Relaxed structures: LiInO2

Films of LiInO2 with (11-20) faces were cut to different thicknesses. Each has the bulk's composition, and bare surfaces. Indices refer to the conventional cell of the ordered crystal (R-3m). On the cubic axes of the simpler crystal in which Li and In aren't told apart, (11-20) is of the type {110}. The in-plane lattice was held at the bulk's, and all atoms relaxed.

The (11-20) surface of LiInO2 (R-3m), 4.8 Å film, relaxed in PBEsol (VASP):
12
Lattice="5.3114 0.0001 0 -1.8986 5.162 0 0 0 16.1755" pbc="T T F"
O 0.671 1.399 6.557
In -0.949 2.581 6.559
O 2.742 3.763 6.557
Li 2.656 0 6.823
In 0 0 8.088
O 3.454 1.214 8.088
Li 1.706 2.581 8.088
O -0.041 3.948 8.088
Li 2.656 0 9.352
O 0.671 1.399 9.618
In -0.949 2.581 9.616
O 2.742 3.763 9.618

The (11-20) surface of LiInO2 (R-3m), 6.4 Å film, relaxed in PBEsol (VASP):
16
Lattice="5.3114 0.0001 0 -1.8986 5.162 0 0 0 17.7632" pbc="T T F"
O 0.715 1.414 6.562
In -0.949 2.581 6.582
O 2.698 3.748 6.562
Li 2.656 0 6.986
Li 1.706 2.581 7.887
In 0 0 8.005
O 3.531 1.265 8.095
O -0.118 3.897 8.095
O 0.831 1.316 9.668
O 2.582 3.846 9.668
In -0.949 2.581 9.759
Li 2.656 0 9.876
Li 1.706 2.581 10.777
In 0 0 11.181
O 3.647 1.167 11.201
O -0.234 3.995 11.201

The (11-20) surface of LiInO2 (R-3m), 7.9 Å film, relaxed in PBEsol (VASP):
20
Lattice="5.3114 0.0001 0 -1.8986 5.162 0 0 0 19.351" pbc="T T F"
O 0.701 1.41 6.563
In -0.949 2.581 6.568
O 2.712 3.752 6.563
Li 2.656 0 6.933
Li 1.706 2.581 7.949
In 0 0 8.031
O 3.49 1.26 8.089
O -0.077 3.902 8.089
Li 2.656 0 9.675
O 0.748 1.271 9.675
In -0.949 2.581 9.675
O 2.665 3.891 9.675
In 0 0 11.32
O 3.49 1.26 11.262
O -0.077 3.902 11.262
Li 1.706 2.581 11.402
Li 2.656 0 12.418
O 0.701 1.41 12.788
In -0.949 2.581 12.783
O 2.712 3.752 12.788

The (11-20) surface of LiInO2 (R-3m), 9.5 Å film, relaxed in PBEsol (VASP):
24
Lattice="5.3114 0.0001 0 -1.8986 5.162 0 0 0 20.9387" pbc="T T F"
O 0.706 1.411 6.565
In -0.949 2.581 6.566
O 2.706 3.751 6.565
Li 2.656 0 6.97
Li 1.706 2.581 7.929
In 0 0 8.025
O 3.509 1.267 8.092
O -0.097 3.895 8.092
O 0.797 1.275 9.678
In -0.949 2.581 9.686
O 2.615 3.887 9.678
Li 2.656 0 9.821
Li 1.706 2.581 11.117
In 0 0 11.253
O 3.565 1.306 11.261
O -0.152 3.856 11.261
O 0.853 1.314 12.847
O 2.56 3.848 12.847
In -0.949 2.581 12.914
Li 2.656 0 13.01
Li 1.706 2.581 13.969
In 0 0 14.373
O 3.656 1.17 14.374
O -0.243 3.992 14.374
